Computed properties of Hf2ZrRuN4 (P4mm)

Hf2ZrRuN4 was built from Hf2ZrTiN4 (P4mm; itself made from ZrN by substitution) by replacing Ti by Ru.

Method
PBEsol: plane-wave DFT (our DFT code), gave the structure
HSE06: hybrid DFT (our DFT code), relaxed for itself
PET-OMat-S: machine-learned potential, relaxed for itself
HISS: hybrid DFT (our DFT code), relaxed for itself

Computing times, on virtual CPUs of a shared AMD EPYC server
Method | k-points | One run
PBEsol (our DFT code) | 11×11×4 | 46 s on 1 CPU
r2SCAN (Quantum ESPRESSO) | 11×11×4 | not given
v2-sregTM (VASP) | 11×11×4 | not given
HSE06 (our DFT code) | 9×9×3 | 54 s on 4 CPUs
HISS (our DFT code) | 9×9×3 | 50 s on 4 CPUs
PET-OMat-S | n/a | under 1 s on 1 CPU
One run is the wall time to compute the 8-atom cell from scratch, at fixed geometry with those k-points, plus any analysis of its bands, orbitals and charges, which differs between methods.

HSE06 tends to make a metal's bands too wide and its moments too large, so a GGA is often nearer to measurement. HISS tends to make a metal's bands too wide and its moments too large, so a GGA is often nearer to measurement. HISS is a doubly range-separated hybrid on PBE, with exact exchange only at middle range. The density of states is a broadened average over interpolated bands, and can be 20% or more from the value at the Fermi level itself.

Structure
data_Hf2ZrRuN4
_symmetry_space_group_name_H-M 'P4mm'
_symmetry_Int_Tables_number 99
_cell_length_a 3.175
_cell_length_b 3.175
_cell_length_c 8.876
_cell_angle_alpha 90
_cell_angle_beta 90
_cell_angle_gamma 90
loop_
_atom_site_label
_atom_site_fract_x
_atom_site_fract_y
_atom_site_fract_z
N1 0 0 0.0028
N2 0.5 0.5 0.2474
N3 0 0 0.4991
N4 0.5 0.5 0.7514
Ru1 0 0 0.2526
Zr1 0.5 0.5 0.4808
Hf1 0 0 0.749
Hf2 0.5 0.5 0.0168

Stability
At 0 K, PBEsol finds it unstable, with imaginary vibration at the zone centre (down to 202i cm⁻¹).

Properties
Property | PBEsol | HSE06 | PET-OMat-S | HISS
Formation energy (eV/atom) | −1.322 | −1.286 | −1.277 | n/a
Volume per atom (Å³) | 11.18 | 11.27 | 11.48 | 11.21
Bulk modulus (GPa) | n/a | n/a | 242 | n/a
Density of states at E_F (states/eV per atom) | 0.39 | 0.28 | n/a | 0.24
Highest phonon at Γ (cm⁻¹) | 734 | n/a | 748 | n/a

It has no band gap in PBEsol, and the states at the Fermi level are mainly Ru d and Hf d. It has none in HSE06 or HISS either.